Relaxed structures: CuNbO3

Biaxial strain was applied to CuNbO3 in the (001) plane. Positive strain is tensile. The atoms and the rest of the lattice relaxed, so that the only stress is the imposed one.

CuNbO3 (P21/c), relaxed in PBEsol (VASP):
{"group": "P2_1/c", "cell": {"a": 5.671, "b": 5.074, "c": 7.604, "beta": 95.41}, "sites": [["Cu", "4e", 0.2548, 0.2259, 0.4968], ["Nb", "4e", 0.2419, 0.7248, 0.2186], ["O", "4e", 0.0635, 0.0486, 0.3081], ["O", "4e", 0.2536, 0.6178, 0.4935], ["O", "4e", 0.4489, 0.0721, 0.6921]]}

CuNbO3 (P21/c), relaxed in LDA (SIESTA):
{"group": "P2_1/c", "cell": {"a": 5.621, "b": 5.06, "c": 7.504, "beta": 94.59}, "sites": [["Cu", "4e", 0.2625, 0.2275, 0.4928], ["Nb", "4e", 0.2416, 0.7225, 0.2216], ["O", "4e", 0.0644, 0.0464, 0.3091], ["O", "4e", 0.2545, 0.6167, 0.4926], ["O", "4e", 0.4526, 0.0719, 0.6905]]}

CuNbO3 (P21/c), -2% biaxial strain in the (001) plane, relaxed in r2SCAN (VASP):
{"group": "P2_1/c", "cell": {"a": 5.529, "b": 5.023, "c": 7.893, "beta": 95.21}, "sites": [["Cu", "4e", 0.2628, 0.23, 0.5001], ["Nb", "4e", 0.2418, 0.7472, 0.2112], ["O", "4e", 0.068, 0.0619, 0.3085], ["O", "4e", 0.2515, 0.6245, 0.4906], ["O", "4e", 0.445, 0.0641, 0.6934]]}

CuNbO3 (P21/c), -2% biaxial strain in the (001) plane, relaxed in PBEsol (VASP):
{"group": "P2_1/c", "cell": {"a": 5.557, "b": 4.973, "c": 7.814, "beta": 95.38}, "sites": [["Cu", "4e", 0.2576, 0.2244, 0.5003], ["Nb", "4e", 0.2416, 0.7406, 0.2098], ["O", "4e", 0.0691, 0.0579, 0.3082], ["O", "4e", 0.252, 0.6203, 0.4884], ["O", "4e", 0.4463, 0.0708, 0.6935]]}

CuNbO3 (P21/c), -1% biaxial strain in the (001) plane, relaxed in r2SCAN (VASP):
{"group": "P2_1/c", "cell": {"a": 5.586, "b": 5.074, "c": 7.788, "beta": 95.27}, "sites": [["Cu", "4e", 0.2621, 0.2314, 0.4977], ["Nb", "4e", 0.2419, 0.7402, 0.2151], ["O", "4e", 0.0651, 0.0577, 0.3082], ["O", "4e", 0.2524, 0.6237, 0.4925], ["O", "4e", 0.4463, 0.0642, 0.6926]]}

CuNbO3 (P21/c), -1% biaxial strain in the (001) plane, relaxed in PBEsol (VASP):
{"group": "P2_1/c", "cell": {"a": 5.614, "b": 5.023, "c": 7.705, "beta": 95.38}, "sites": [["Cu", "4e", 0.2561, 0.2245, 0.4982], ["Nb", "4e", 0.2419, 0.7328, 0.214], ["O", "4e", 0.066, 0.0525, 0.308], ["O", "4e", 0.253, 0.6186, 0.491], ["O", "4e", 0.4478, 0.0718, 0.6927]]}

CuNbO3 (P21/c), +1% biaxial strain in the (001) plane, relaxed in r2SCAN (VASP):
{"group": "P2_1/c", "cell": {"a": 5.698, "b": 5.177, "c": 7.589, "beta": 95.43}, "sites": [["Cu", "4e", 0.2593, 0.2369, 0.4943], ["Nb", "4e", 0.2414, 0.7212, 0.225], ["O", "4e", 0.0607, 0.0515, 0.3081], ["O", "4e", 0.2541, 0.6246, 0.4968], ["O", "4e", 0.4469, 0.0657, 0.6913]]}

CuNbO3 (P21/c), +1% biaxial strain in the (001) plane, relaxed in PBEsol (VASP):
{"group": "P2_1/c", "cell": {"a": 5.727, "b": 5.125, "c": 7.506, "beta": 95.47}, "sites": [["Cu", "4e", 0.2541, 0.2282, 0.4951], ["Nb", "4e", 0.2416, 0.7156, 0.2237], ["O", "4e", 0.0611, 0.0455, 0.3083], ["O", "4e", 0.2543, 0.6177, 0.496], ["O", "4e", 0.4495, 0.0724, 0.6914]]}

CuNbO3 (P21/c), +2% biaxial strain in the (001) plane, relaxed in r2SCAN (VASP):
{"group": "P2_1/c", "cell": {"a": 5.755, "b": 5.228, "c": 7.507, "beta": 95.65}, "sites": [["Cu", "4e", 0.2576, 0.2424, 0.4922], ["Nb", "4e", 0.2411, 0.7096, 0.2322], ["O", "4e", 0.0587, 0.0495, 0.3084], ["O", "4e", 0.2555, 0.6263, 0.4995], ["O", "4e", 0.4455, 0.0673, 0.6902]]}

CuNbO3 (P21/c), +2% biaxial strain in the (001) plane, relaxed in PBEsol (VASP):
{"group": "P2_1/c", "cell": {"a": 5.784, "b": 5.176, "c": 7.429, "beta": 95.63}, "sites": [["Cu", "4e", 0.2524, 0.2317, 0.4938], ["Nb", "4e", 0.2415, 0.7064, 0.2294], ["O", "4e", 0.059, 0.0435, 0.3086], ["O", "4e", 0.2551, 0.6185, 0.4988], ["O", "4e", 0.4492, 0.0729, 0.6906]]}

CuNbO3 (P21/c), +2% biaxial strain in the (001) plane, relaxed in LDA (SIESTA):
{"group": "P2_1/c", "cell": {"a": 5.73, "b": 5.163, "c": 7.349, "beta": 94.98}, "sites": [["Cu", "4e", 0.2578, 0.2297, 0.491], ["Nb", "4e", 0.242, 0.709, 0.2311], ["O", "4e", 0.0582, 0.0387, 0.31], ["O", "4e", 0.2557, 0.6136, 0.4988], ["O", "4e", 0.4551, 0.0687, 0.6882]]}

CuNbO3 (P21/c), +2% biaxial strain in the (001) plane, other dimensions held, relaxed in r2SCAN (VASP):
{"group": "P2_1/c", "cell": {"a": 5.755, "b": 5.228, "c": 7.689, "beta": 95.42}, "sites": [["Cu", "4e", 0.2606, 0.2361, 0.4961], ["Nb", "4e", 0.2408, 0.724, 0.2226], ["O", "4e", 0.0582, 0.0555, 0.3083], ["O", "4e", 0.2535, 0.6257, 0.4978], ["O", "4e", 0.445, 0.0605, 0.6918]]}

CuNbO3 (P21/c), +2% biaxial strain in the (001) plane, other dimensions held, relaxed in PBEsol (VASP):
{"group": "P2_1/c", "cell": {"a": 5.784, "b": 5.176, "c": 7.605, "beta": 95.52}, "sites": [["Cu", "4e", 0.2548, 0.2285, 0.4965], ["Nb", "4e", 0.2413, 0.7189, 0.223], ["O", "4e", 0.0588, 0.0502, 0.3086], ["O", "4e", 0.2535, 0.6201, 0.4971], ["O", "4e", 0.4471, 0.0671, 0.6917]]}
